Relaxed structures: ZrTi3Si4

Hydrostatic pressure was applied to ZrTi3Si4. The atoms and the lattice relaxed at each pressure.

ZrTi3Si4 (Pm), at 2 GPa, relaxed in r2SCAN (VASP):
{"group": "Pm", "cell": {"a": 5.065, "b": 3.661, "c": 6.618, "beta": 90.66}, "sites": [["Si", "1a", 0.1418, 0, 0.5384], ["Si", "1a", 0.3517, 0, 0.0484], ["Si", "1b", 0.6428, 0.5, 0.9693], ["Si", "1b", 0.8629, 0.5, 0.4444], ["Ti", "1a", 0.8734, 0, 0.1752], ["Ti", "1b", 0.1258, 0.5, 0.8252], ["Ti", "1b", 0.3721, 0.5, 0.3229], ["Zr", "1a", 0.6295, 0, 0.6763]]}

ZrTi3Si4 (Pm), at 4 GPa, relaxed in r2SCAN (VASP):
{"group": "Pm", "cell": {"a": 5.047, "b": 3.647, "c": 6.586, "beta": 90.68}, "sites": [["Si", "1a", 0.1418, 0, 0.5384], ["Si", "1a", 0.3517, 0, 0.0484], ["Si", "1b", 0.6427, 0.5, 0.9694], ["Si", "1b", 0.8629, 0.5, 0.4443], ["Ti", "1a", 0.8736, 0, 0.175], ["Ti", "1b", 0.1257, 0.5, 0.8253], ["Ti", "1b", 0.372, 0.5, 0.3231], ["Zr", "1a", 0.6295, 0, 0.6762]]}

ZrTi3Si4 (Pm), at 4 GPa, relaxed in LDA (VASP):
{"group": "Pm", "cell": {"a": 4.989, "b": 3.611, "c": 6.492, "beta": 90.72}, "sites": [["Si", "1a", 0.1438, 0, 0.5386], ["Si", "1a", 0.3489, 0, 0.0487], ["Si", "1b", 0.6453, 0.5, 0.9698], ["Si", "1b", 0.8606, 0.5, 0.4431], ["Ti", "1a", 0.873, 0, 0.1753], ["Ti", "1b", 0.1265, 0.5, 0.8248], ["Ti", "1b", 0.3711, 0.5, 0.3232], ["Zr", "1a", 0.6308, 0, 0.6764]]}

ZrTi3Si4 (Pm), at 8 GPa, relaxed in r2SCAN (VASP):
{"group": "Pm", "cell": {"a": 5.012, "b": 3.623, "c": 6.526, "beta": 90.71}, "sites": [["Si", "1a", 0.1419, 0, 0.5384], ["Si", "1a", 0.3516, 0, 0.0485], ["Si", "1b", 0.6427, 0.5, 0.9696], ["Si", "1b", 0.8629, 0.5, 0.444], ["Ti", "1a", 0.8737, 0, 0.1747], ["Ti", "1b", 0.1256, 0.5, 0.8255], ["Ti", "1b", 0.3719, 0.5, 0.3234], ["Zr", "1a", 0.6297, 0, 0.6759]]}

ZrTi3Si4 (Pm), at 8 GPa, relaxed in LDA (VASP):
{"group": "Pm", "cell": {"a": 4.957, "b": 3.587, "c": 6.436, "beta": 90.76}, "sites": [["Si", "1a", 0.1438, 0, 0.5387], ["Si", "1a", 0.3489, 0, 0.0489], ["Si", "1b", 0.6452, 0.5, 0.97], ["Si", "1b", 0.8607, 0.5, 0.4429], ["Ti", "1a", 0.8732, 0, 0.175], ["Ti", "1b", 0.1263, 0.5, 0.825], ["Ti", "1b", 0.371, 0.5, 0.3235], ["Zr", "1a", 0.6309, 0, 0.6762]]}
